Relaxed structures: Na2Li2Ta3NbO12

In Na2Li2Ta3NbO12, every Na atom was replaced by K or Ag. Each began in the structure of Na2Li2Ta3NbO12, and the atoms and the lattice relaxed within its symmetry.

Ag2Li2Ta3NbO12 (R3), held on the lattice of Na2Li2Ta3NbO12, relaxed in PBEsol (VASP):
{"group": "R3", "cell": {"a": 5.34, "c": 27.498}, "sites": [["Ag", "3a", 0, 0, 0.1278], ["Ag", "3a", 0, 0, 0.6266], ["Li", "3a", 0, 0, 0.3577], ["Li", "3a", 0, 0, 0.8592], ["Nb", "3a", 0, 0, 0.5026], ["O", "9b", 0.055, 0.3349, 0.2141], ["O", "9b", 0.0565, 0.3355, 0.7143], ["O", "9b", 0.0962, 0.7539, 0.4657], ["O", "9b", 0.0968, 0.7533, 0.9658], ["Ta", "3a", 0, 0, 0.003], ["Ta", "3a", 0, 0, 0.2497], ["Ta", "3a", 0, 0, 0.7499]]}
